Relaxed structures: WMo2C3

In WMo2C3, one Mo atom in 8 was replaced by V, Cr or Nb. All runs used one cell of 24 atoms, in which the atoms and the lattice relaxed.

WMo2C3 (P-6m2), relaxed in r2SCAN (VASP):
{"group": "P-6m2", "cell": {"a": 2.915, "c": 8.484}, "sites": [["C", "1d", "1/3", "2/3", 0.5], ["C", "2h", "1/3", "2/3", 0.1669], ["Mo", "2g", 0, 0, 0.3338], ["W", "1a", 0, 0, 0]]}

V substituting for Mo in WMo2C3 (P-6m2), 1 in 8, relaxed in r2SCAN (VASP):
{"group": "P3m1", "cell": {"a": 5.817, "c": 8.448}, "sites": [["C", "1c", "2/3", "1/3", 0.1675], ["C", "1c", "2/3", "1/3", 0.4995], ["C", "1c", "2/3", "1/3", 0.8329], ["C", "3d", 0.1649, 0.3298, 0.4992], ["C", "3d", 0.1651, 0.3302, 0.1678], ["C", "3d", 0.1667, 0.3333, 0.833], ["Mo", "1a", 0, 0, 0.6637], ["Mo", "3d", 0.0008, 0.5004, 0.6657], ["Mo", "3d", 0.5003, 0.0005, 0.3339], ["V", "1a", 0, 0, 0.3336], ["W", "1a", 0, 0, 0.0025], ["W", "3d", 0.0007, 0.5004, 0.0005]]}

V substituting for Mo in WMo2C3 (P-6m2), 1 in 8, relaxed in PBEsol (VASP):
{"group": "P3m1", "cell": {"a": 5.777, "c": 8.412}, "sites": [["C", "1c", "2/3", "1/3", 0.1679], ["C", "1c", "2/3", "1/3", 0.4996], ["C", "1c", "2/3", "1/3", 0.8325], ["C", "3d", 0.1648, 0.3297, 0.499], ["C", "3d", 0.165, 0.3301, 0.1684], ["C", "3d", 0.1666, 0.3333, 0.8326], ["Mo", "1a", 0, 0, 0.6637], ["Mo", "3d", 0.0008, 0.5004, 0.6655], ["Mo", "3d", 0.5002, 0.0004, 0.334], ["V", "1a", 0, 0, 0.3337], ["W", "1a", 0, 0, 0.0024], ["W", "3d", 0.0007, 0.5004, 0.0005]]}

Cr substituting for Mo in WMo2C3 (P-6m2), 1 in 8, relaxed in r2SCAN (VASP):
{"group": "P3m1", "cell": {"a": 5.804, "c": 8.436}, "sites": [["C", "1c", "2/3", "1/3", 0.1676], ["C", "1c", "2/3", "1/3", 0.4997], ["C", "1c", "2/3", "1/3", 0.833], ["C", "3d", 0.1642, 0.3285, 0.4966], ["C", "3d", 0.1646, 0.3292, 0.1702], ["C", "3d", 0.166, 0.3321, 0.8331], ["Cr", "1a", 0, 0, 0.3335], ["Mo", "1a", 0, 0, 0.6633], ["Mo", "3d", 0.0004, 0.5002, 0.3339], ["Mo", "3d", 0.5001, 0.0002, 0.6655], ["W", "1a", 0, 0, 0.0029], ["W", "3d", 0.5001, 0.0002, 0.0008]]}

Cr substituting for Mo in WMo2C3 (P-6m2), 1 in 8, relaxed in PBEsol (VASP):
{"group": "P3m1", "cell": {"a": 5.765, "c": 8.399}, "sites": [["C", "1c", "2/3", "1/3", 0.168], ["C", "1c", "2/3", "1/3", 0.4997], ["C", "1c", "2/3", "1/3", 0.8326], ["C", "3d", 0.1639, 0.3278, 0.4964], ["C", "3d", 0.1642, 0.3285, 0.1708], ["C", "3d", 0.1661, 0.3321, 0.8326], ["Cr", "1a", 0, 0, 0.3336], ["Mo", "1a", 0, 0, 0.6634], ["Mo", "3d", 0.0001, 0.5001, 0.334], ["Mo", "3d", 0.5001, 0.0001, 0.6653], ["W", "1a", 0, 0, 0.0027], ["W", "3d", 0.5001, 0.0001, 0.0009]]}

Nb substituting for Mo in WMo2C3 (P-6m2), 1 in 8, relaxed in r2SCAN (VASP):
{"group": "P3m1", "cell": {"a": 5.848, "c": 8.503}, "sites": [["C", "1c", "2/3", "1/3", 0.1673], ["C", "1c", "2/3", "1/3", 0.4992], ["C", "1c", "2/3", "1/3", 0.8331], ["C", "3d", 0.1673, 0.3347, 0.833], ["C", "3d", 0.1678, 0.3356, 0.1634], ["C", "3d", 0.1681, 0.3362, 0.5039], ["Mo", "1a", 0, 0, 0.667], ["Mo", "3d", 0.001, 0.5005, 0.6665], ["Mo", "3d", 0.5004, 0.0008, 0.3337], ["Nb", "1a", 0, 0, 0.3339], ["W", "1a", 0, 0, 0.9994], ["W", "3d", 0.0009, 0.5004, 0.9996]]}

Nb substituting for Mo in WMo2C3 (P-6m2), 1 in 8, relaxed in PBEsol (VASP):
{"group": "P3m1", "cell": {"a": 5.809, "c": 8.466}, "sites": [["C", "1c", "2/3", "1/3", 0.1678], ["C", "1c", "2/3", "1/3", 0.4992], ["C", "1c", "2/3", "1/3", 0.8327], ["C", "3d", 0.1672, 0.3345, 0.8326], ["C", "3d", 0.1679, 0.3359, 0.164], ["C", "3d", 0.1682, 0.3363, 0.5036], ["Mo", "1a", 0, 0, 0.6668], ["Mo", "3d", 0.0008, 0.5004, 0.6664], ["Mo", "3d", 0.5003, 0.0005, 0.3339], ["Nb", "1a", 0, 0, 0.334], ["W", "1a", 0, 0, 0.9995], ["W", "3d", 0.0008, 0.5004, 0.9996]]}
